Relaxed structures: Hf2Ta3NbC6

In Hf2Ta3NbC6, one Ta atom in 6 (site 1 of 2) was replaced by Mo or Pb. All runs used one cell of 24 atoms, in which the atoms and the lattice relaxed.

Hf2Ta3NbC6 (P2/m), relaxed in r2SCAN (VASP):
{"group": "P2/m", "cell": {"a": 5.536, "b": 3.198, "c": 7.821, "beta": 90.11}, "sites": [["C", "1b", 0, 0.5, 0], ["C", "1d", 0.5, 0, 0], ["C", "2m", 0.1603, 0, 0.3366], ["C", "2n", 0.3273, 0.5, 0.6663], ["Hf", "2n", 0.3332, 0.5, 0.1704], ["Nb", "1g", 0.5, 0, 0.5], ["Ta", "1f", 0, 0.5, 0.5], ["Ta", "2m", 0.1671, 0, 0.8323]]}

Hf2Ta3NbC6 (P2/m), relaxed in PBEsol (VASP):
{"group": "P2/m", "cell": {"a": 5.502, "b": 3.179, "c": 7.775, "beta": 90.1}, "sites": [["C", "1b", 0, 0.5, 0], ["C", "1d", 0.5, 0, 0], ["C", "2m", 0.1608, 0, 0.337], ["C", "2n", 0.3278, 0.5, 0.6657], ["Hf", "2n", 0.3331, 0.5, 0.1705], ["Nb", "1g", 0.5, 0, 0.5], ["Ta", "1f", 0, 0.5, 0.5], ["Ta", "2m", 0.1672, 0, 0.8325]]}

Mo substituting for Ta (site 1 of 2) in Hf2Ta3NbC6 (P2/m), 1 in 6, relaxed in r2SCAN (VASP):
24
Lattice="-5.5272 -3.1934 -0.0048 5.5272 -3.1934 0.0048 0.0067 3.1934 7.8034" pbc="T T T"
C 0.005 -4.782 0.007
C 2.746 -3.193 0.014
C 0.005 -1.605 0.007
Ta -4.611 -3.193 1.273
Ta 0.943 -3.193 1.308
Hf -1.833 -1.592 1.314
Hf 3.695 -1.601 1.319
C -0.883 -3.193 2.631
C -3.716 -1.595 2.602
C 1.811 -1.599 2.607
C -0.884 0 2.625
Ta -0.007 -1.604 3.919
Ta 5.52 -1.59 3.923
Nb -2.76 0 3.926
Nb 2.769 0 3.92
C 0.908 -3.193 5.166
C -1.811 -1.584 5.192
C 3.716 -1.609 5.197
C 0.89 0 5.184
Mo -0.928 -3.193 6.441
Hf -3.681 -1.6 6.477
Hf 1.847 -1.593 6.481
Ta -0.908 0 6.506
C -2.757 0 7.798

Mo substituting for Ta (site 1 of 2) in Hf2Ta3NbC6 (P2/m), 1 in 6, relaxed in PBEsol (VASP):
24
Lattice="-5.4909 -3.1734 -0.0049 5.4909 -3.1734 0.0049 0.0069 3.1734 7.7577" pbc="T T T"
C 0.001 -4.759 0
C 2.74 -3.173 0.004
C 0.001 -1.588 0
Ta -4.577 -3.173 1.275
Ta 0.929 -3.173 1.292
Hf -1.822 -1.583 1.309
Hf 3.669 -1.59 1.313
C -0.879 -3.173 2.615
C -3.689 -1.585 2.591
C 1.802 -1.588 2.596
C -0.882 0 2.615
Ta -0.004 -1.592 3.892
Ta 5.487 -1.581 3.897
Nb -2.744 0 3.89
Nb 2.753 0 3.895
C 0.894 -3.173 5.14
C 0.887 0 5.149
C -1.798 -1.582 5.163
C 3.693 -1.592 5.168
Mo -0.916 -3.173 6.436
Hf -3.657 -1.588 6.436
Hf 1.834 -1.585 6.441
Ta -0.908 0 6.463
C -2.739 0 7.752

Pb substituting for Ta (site 1 of 2) in Hf2Ta3NbC6 (P2/m), 1 in 6, relaxed in r2SCAN (VASP):
24
Lattice="-5.5771 -3.233 -0.0012 5.5771 -3.233 0.0012 0.0016 3.233 7.9472" pbc="T T T"
C 0.048 -4.764 0.083
C 2.683 -3.233 0.082
C 0.048 -1.702 0.083
Hf -1.851 -4.835 1.356
Ta 0.93 -3.233 1.408
Hf -1.851 -1.632 1.356
Ta 0.967 0 1.422
C -0.893 -3.233 2.678
C -3.738 -1.612 2.65
C 1.839 -1.621 2.651
C -0.897 0 2.659
Nb -2.803 -3.233 3.942
Nb 2.794 -3.233 3.869
Ta -5.565 -1.632 3.946
Ta 0.012 -1.601 3.948
C 0.956 -3.233 5.179
C 3.727 -1.696 5.231
C -1.85 -1.537 5.23
C 0.896 0 5.27
Ta -0.961 0 6.548
Hf 1.837 -1.617 6.603
Hf 1.837 1.617 6.603
Pb 4.637 0 6.694
C -2.784 0 7.926

Pb substituting for Ta (site 1 of 2) in Hf2Ta3NbC6 (P2/m), 1 in 6, relaxed in PBEsol (VASP):
24
Lattice="-5.5409 -3.2124 -0.0009 5.5409 -3.2124 0.0009 0.0011 3.2124 7.8973" pbc="T T T"
C 0.047 -4.733 0.076
C 2.666 -3.212 0.082
C 0.047 -1.692 0.076
Hf -1.843 -4.805 1.351
Ta 0.924 -3.212 1.409
Hf -1.843 -1.62 1.351
Ta 0.956 0 1.399
C -3.713 -1.602 2.638
C 1.828 -1.611 2.638
C -0.895 0 2.645
C -0.892 -3.212 2.666
Nb -2.789 -3.212 3.909
Nb 2.778 -3.212 3.85
Ta 0.009 -1.588 3.923
Ta 0.009 1.588 3.923
C 0.951 -3.212 5.147
C 3.7 -1.682 5.192
C -1.84 -1.53 5.191
C 0.893 0 5.235
Ta -0.939 0 6.537
Hf -3.709 -1.605 6.554
Hf 1.832 -1.607 6.555
Pb 4.603 0 6.644
C -2.768 0 7.88
